Relaxed structures: TiMo6Al

One point defect at a time was put into TiMo6Al: Mo vacancy (next to 1 Al, 10 Mo and 3 Ti); O interstitial; C interstitial. The perfect cell has 24 atoms. Its lattice was held, and the atoms relaxed.

TiMo6Al (C2/m), relaxed in r2SCAN:
{"group": "C2/m", "cell": {"a": 9.891, "b": 3.157, "c": 8.86, "beta": 116.35}, "sites": [["Al", "2a", 0, 0, 0], ["Mo", "4i", 0.006, 0.5, 0.2537], ["Mo", "4i", 0.2391, 0, 0.8734], ["Mo", "4i", 0.2434, 0, 0.368], ["Ti", "2c", 0, 0, 0.5]]}

TiMo6Al (C2/m), relaxed in PBEsol:
{"group": "C2/m", "cell": {"a": 9.829, "b": 3.135, "c": 8.795, "beta": 116.34}, "sites": [["Al", "2a", 0, 0, 0], ["Mo", "4i", 0.0058, 0.5, 0.2544], ["Mo", "4i", 0.2394, 0, 0.8732], ["Mo", "4i", 0.2442, 0, 0.3687], ["Ti", "2c", 0, 0, 0.5]]}

TiMo6Al (C2/m), relaxed in r2SCAN+D3(BJ)-ATM:
{"group": "C2/m", "cell": {"a": 9.865, "b": 3.149, "c": 8.836, "beta": 116.37}, "sites": [["Al", "2a", 0, 0, 0], ["Mo", "4i", 0.0059, 0.5, 0.2537], ["Mo", "4i", 0.2393, 0, 0.8735], ["Mo", "4i", 0.2436, 0, 0.3681], ["Ti", "2c", 0, 0, 0.5]]}

A neutral Mo vacancy (next to 1 Al, 10 Mo and 3 Ti) in TiMo6Al (C2/m), 24-atom cell, relaxed in r2SCAN:
23
Lattice="4.9456 -4.7349 -0.0164 -4.9456 -4.7349 0.0164 3.9063 0 -7.9519" pbc="T T T"
Al 3.913 -6.322 -7.94
Al 3.913 -3.148 -7.94
Mo 1.089 -6.331 -6.913
Mo 6.039 -4.735 -6.926
Mo 1.089 -3.139 -6.913
Mo 2.963 -4.735 -5.954
Mo 3.019 -7.921 -5.921
Mo 3.019 -1.548 -5.921
Mo 4.877 -6.313 -5.038
Mo 4.877 -3.156 -5.038
Ti 1.894 -6.271 -3.999
Ti 1.894 -3.198 -3.999
Ti -2.988 -4.735 -3.941
Mo -0.979 -6.315 -2.933
Mo 3.938 -4.735 -2.948
Mo -0.979 -3.155 -2.933
Mo 0.916 -7.886 -2.036
Mo 0.903 -4.735 -1.99
Mo 0.916 -1.583 -2.036
Mo 2.857 -6.317 -1.014
Mo -2.09 -4.735 -0.995
Mo 2.857 -3.153 -1.014
Al 4.956 -4.735 -0.047

A neutral Mo vacancy (next to 1 Al, 10 Mo and 3 Ti) in TiMo6Al (C2/m), 24-atom cell, relaxed in PBEsol:
23
Lattice="4.9143 -4.7032 -0.0147 -4.9143 -4.7032 0.0147 3.879 0 -7.8933" pbc="T T T"
Al 3.885 -6.281 -7.88
Al 3.885 -3.125 -7.88
Mo 1.071 -6.284 -6.859
Mo 5.994 -4.703 -6.872
Mo 1.071 -3.122 -6.859
Mo 2.997 -7.872 -5.868
Mo 2.94 -4.703 -5.903
Mo 2.997 -1.535 -5.868
Mo 4.848 -6.27 -4.994
Mo 4.848 -3.136 -4.994
Ti 1.882 -6.231 -3.971
Ti 1.882 -3.175 -3.971
Ti -2.97 -4.703 -3.915
Mo -0.98 -6.271 -2.919
Mo 3.909 -4.703 -2.931
Mo -0.98 -3.135 -2.919
Mo 0.914 -7.833 -2.026
Mo 0.902 -4.703 -1.983
Mo 0.914 -1.574 -2.026
Mo 2.842 -6.276 -1.009
Mo -2.072 -4.703 -0.992
Mo 2.842 -3.131 -1.009
Al 0.012 0 -0.027

A neutral Mo vacancy (next to 1 Al, 10 Mo and 3 Ti) in TiMo6Al (C2/m), 24-atom cell, relaxed in r2SCAN+D3(BJ)-ATM:
23
Lattice="4.9323 -4.7236 -0.017 -4.9323 -4.7236 0.017 3.8967 0 -7.9303" pbc="T T T"
Al 3.902 -6.307 -7.918
Al 3.902 -3.14 -7.918
Mo 1.08 -6.313 -6.893
Mo 6.022 -4.724 -6.908
Mo 1.08 -3.135 -6.893
Mo 3.017 -7.907 -5.903
Mo 2.954 -4.724 -5.937
Mo 3.017 -1.541 -5.903
Mo 4.867 -6.299 -5.024
Mo 4.867 -3.148 -5.024
Ti 1.889 -6.256 -3.99
Ti 1.889 -3.191 -3.99
Ti -2.978 -4.724 -3.93
Mo -0.977 -6.298 -2.928
Mo 3.928 -4.724 -2.94
Mo -0.977 -3.149 -2.928
Mo 0.914 -7.866 -2.03
Mo 0.901 -4.724 -1.985
Mo 0.914 -1.581 -2.03
Mo 2.85 -6.303 -1.01
Mo -2.084 -4.724 -0.991
Mo 2.85 -3.145 -1.01
Al 4.943 -4.724 -0.049

A neutral O interstitial in TiMo6Al (C2/m), 24-atom cell, relaxed in r2SCAN:
25
Lattice="4.9456 -4.7349 -0.0164 -4.9456 -4.7349 0.0164 3.9063 0 -7.9519" pbc="T T T"
Al 3.879 -6.345 -7.917
Al 3.879 -3.125 -7.917
Al 8.434 -4.735 -7.84
Mo 0.963 -6.298 -6.896
Mo 5.883 -4.735 -6.914
Mo 0.963 -3.172 -6.896
Mo 2.885 -7.862 -5.898
Mo 2.906 -4.735 -5.933
Mo 2.885 -1.608 -5.898
Mo 4.832 -6.319 -5.008
Mo -0.133 -4.735 -4.968
Mo 4.832 -3.15 -5.008
Ti 1.91 -6.317 -3.975
Ti 6.854 -4.735 -3.968
Ti 1.91 -3.153 -3.975
Mo 3.91 -4.735 -2.963
Mo -0.982 -6.334 -2.93
Mo -0.982 -3.135 -2.93
Mo 0.906 -7.933 -1.987
Mo 0.952 -4.735 -1.997
Mo 0.906 -1.537 -1.987
Mo -1.828 -4.735 -1.123
Mo 2.801 -6.331 -1.015
Mo 2.801 -3.139 -1.015
O -3.69 -4.735 -0.41

A neutral O interstitial in TiMo6Al (C2/m), 24-atom cell, relaxed in PBEsol:
25
Lattice="4.9143 -4.7032 -0.0147 -4.9143 -4.7032 0.0147 3.879 0 -7.8933" pbc="T T T"
Al 3.854 -6.306 -7.859
Al 3.854 -3.1 -7.859
Al 8.37 -4.703 -7.776
Mo 5.839 -4.703 -6.863
Mo 0.951 -6.254 -6.847
Mo 0.951 -3.152 -6.847
Mo 2.887 -4.703 -5.885
Mo 2.863 -7.806 -5.847
Mo 2.863 -1.6 -5.847
Mo 4.806 -6.276 -4.962
Mo 4.806 -3.13 -4.962
Mo -0.128 -4.703 -4.928
Ti 1.896 -6.274 -3.945
Ti 6.811 -4.703 -3.937
Ti 1.896 -3.133 -3.945
Mo -0.984 -6.295 -2.918
Mo 3.879 -4.703 -2.943
Mo -0.984 -3.111 -2.918
Mo 0.902 -7.882 -1.975
Mo 0.944 -4.703 -1.991
Mo 0.902 -1.524 -1.975
Mo -1.81 -4.703 -1.112
Mo 2.785 -6.29 -1.009
Mo 2.785 -3.116 -1.009
O -3.659 -4.703 -0.414

A neutral O interstitial in TiMo6Al (C2/m), 24-atom cell, relaxed in r2SCAN+D3(BJ)-ATM:
25
Lattice="4.9323 -4.7236 -0.017 -4.9323 -4.7236 0.017 3.8967 0 -7.9303" pbc="T T T"
Al 3.87 -6.331 -7.895
Al 3.87 -3.116 -7.895
Al 8.411 -4.724 -7.819
Mo 0.96 -6.283 -6.878
Mo 5.866 -4.724 -6.896
Mo 0.96 -3.164 -6.878
Mo 2.878 -7.843 -5.881
Mo 2.9 -4.724 -5.918
Mo 2.878 -1.604 -5.881
Mo 4.821 -6.304 -4.994
Mo -0.131 -4.724 -4.954
Mo 4.821 -3.143 -4.994
Ti 1.906 -6.302 -3.965
Ti 6.836 -4.724 -3.957
Ti 1.906 -3.145 -3.965
Mo 3.899 -4.724 -2.955
Mo -0.98 -6.32 -2.924
Mo -0.98 -3.127 -2.924
Mo 0.904 -7.914 -1.981
Mo 0.949 -4.724 -1.991
Mo 0.904 -1.533 -1.981
Mo -1.821 -4.724 -1.118
Mo 2.795 -6.317 -1.012
Mo 2.795 -3.131 -1.012
O -3.68 -4.724 -0.407

A neutral C interstitial in TiMo6Al (C2/m), 24-atom cell, relaxed in r2SCAN:
{"group": "C2/m", "cell": {"a": 9.891, "b": 9.47, "c": 8.86, "beta": 116.35}, "sites": [["Al", "2a", 0, 0, 0], ["Al", "4g", 0, 0.3366, 0], ["C", "2d", 0, 0.5, 0.5], ["Mo", "4i", 0.0016, 0.5, 0.2631], ["Mo", "4i", 0.2422, 0, 0.8757], ["Mo", "4i", 0.2494, 0.5, 0.6279], ["Mo", "8j", 0.0043, 0.1636, 0.2469], ["Mo", "8j", 0.2392, 0.3296, 0.8743], ["Mo", "8j", 0.2396, 0.3344, 0.3653], ["Ti", "2c", 0, 0, 0.5], ["Ti", "4h", 0, 0.2939, 0.5]]}

A neutral C interstitial in TiMo6Al (C2/m), 24-atom cell, relaxed in PBEsol:
{"group": "C2/m", "cell": {"a": 9.829, "b": 9.406, "c": 8.795, "beta": 116.34}, "sites": [["Al", "2a", 0, 0, 0], ["Al", "4g", 0, 0.3361, 0], ["C", "2d", 0, 0.5, 0.5], ["Mo", "4i", 0.002, 0.5, 0.2632], ["Mo", "4i", 0.2425, 0, 0.8757], ["Mo", "4i", 0.2481, 0.5, 0.6271], ["Mo", "8j", 0.0042, 0.1634, 0.2473], ["Mo", "8j", 0.2394, 0.3296, 0.8741], ["Mo", "8j", 0.2402, 0.3343, 0.366], ["Ti", "2c", 0, 0, 0.5], ["Ti", "4h", 0, 0.2935, 0.5]]}

A neutral C interstitial in TiMo6Al (C2/m), 24-atom cell, relaxed in r2SCAN+D3(BJ)-ATM:
{"group": "C2/m", "cell": {"a": 9.865, "b": 9.447, "c": 8.836, "beta": 116.37}, "sites": [["Al", "2a", 0, 0, 0], ["Al", "4g", 0, 0.3365, 0], ["C", "2d", 0, 0.5, 0.5], ["Mo", "4i", 0.0017, 0.5, 0.2628], ["Mo", "4i", 0.2424, 0, 0.8757], ["Mo", "4i", 0.2494, 0.5, 0.6279], ["Mo", "8j", 0.0042, 0.1636, 0.2468], ["Mo", "8j", 0.2393, 0.3297, 0.8744], ["Mo", "8j", 0.2397, 0.3344, 0.3654], ["Ti", "2c", 0, 0, 0.5], ["Ti", "4h", 0, 0.2939, 0.5]]}
